Computed properties of NaPdO6Br (P312)

NaPdO6Br was derived from CsPdO6I (P312) by replacing I by Br, then replacing Cs by Na.

r2SCAN: meta-GGA DFT (our DFT code), gave the structure
G0W0@HSE06: many-body GW (VASP), at the r2SCAN geometry
PBEsol: plane-wave DFT (VASP), relaxed for itself

Computing times, on virtual CPUs of a shared AMD EPYC server
Method | k-points | One run
r2SCAN (our DFT code) | 6×6×4 | 24 s on 1 CPU
PBEsol (VASP) | 6×6×4 | not given
r2SCAN+D3(BJ)-ATM (our DFT code) | 6×6×4 | 40 s on 1 CPU
mBEEF (VASP) | 6×6×4 | not given
HSE06 (VASP) | 3×3×2 | not given
DD-RSH-CAM (our DFT code) | 3×3×2 | 30 s on 1 CPU
G0W0@HSE06 (VASP) | 3×3×3 | not given
evGW0@PBEsol (VASP) | 3×3×3 | not given
PBEsol+DMFT (w2dynamics) | 8×8×6 | not given
One run is the wall time to compute the 9-atom cell from scratch, at fixed geometry with those k-points, plus any analysis of its bands, orbitals and charges, which differs between methods. One run of DD-RSH-CAM (our DFT code) leaves out the run for its permittivity. DMFT's k-points and times are for primitive cells, which can have fewer atoms, and one run covers its bands and all the iterations of its loop.

The cell's proportions changed by 29% as it relaxed. The G0W0@HSE06 gap is rough, as its basis and k-mesh aren't fully converged. The formation energy's elemental references include the Br2 molecule.

The crystal is trigonal (P312). Its primitive cell in POSCAR format:
NaPdO6Br
1.0
4.9802 0 0
-2.4901 4.313 0
0 0 5.1365
O Pd Br Na
6 1 1 1
Direct
0.3801 0.0268 0.7013
0.9732 0.3533 0.7013
0.6467 0.6199 0.7013
0.9732 0.6199 0.2987
0.6467 0.0268 0.2987
0.3801 0.3533 0.2987
0.3333 0.6667 0.5
0.6667 0.3333 0.5
0 0 0

Na has 6 O at 2.39 Å; Pd has 6 O at 1.98 Å; Br has 6 O at 1.80 Å.

Property | r2SCAN | G0W0@HSE06 | PBEsol
Band gap (eV) | 1.91 | 3.97 | 1.32
Formation energy (eV/atom) | −0.294 | n/a | −0.398
Volume per atom (Å³) | 12.26 | n/a | 12.43
Mean static permittivity | 9.0 | n/a | 9.5
Bulk modulus (GPa) | n/a | n/a | 64
Harmonic-mean electron mass (m_e) | 1.981 | n/a | 1.325

In r2SCAN the gap is indirect; the valence edge is mainly O p. The self-consistent evGW0@PBEsol in the program VASP gives a band gap of 3.28 eV. LDA in our DFT code disagrees on the formation energy, giving −0.600 eV/atom. Dynamical mean-field theory (PBEsol+DMFT in w2dynamics; U = 5.2 eV and J = 0.7 eV on Pd d; a static U of 3 eV on Br p and 8 eV on O p) describes the paramagnet at 600 K. Such results depend on U and J, and a gap is typically 0.6 eV off. The paramagnet is an insulator, whose states are 36% Pd d just below the gap and 46% just above. It has a gap of about 2.6 eV and no large unscreened d moment.

At 0 K, r2SCAN finds no imaginary vibration at the zone centre.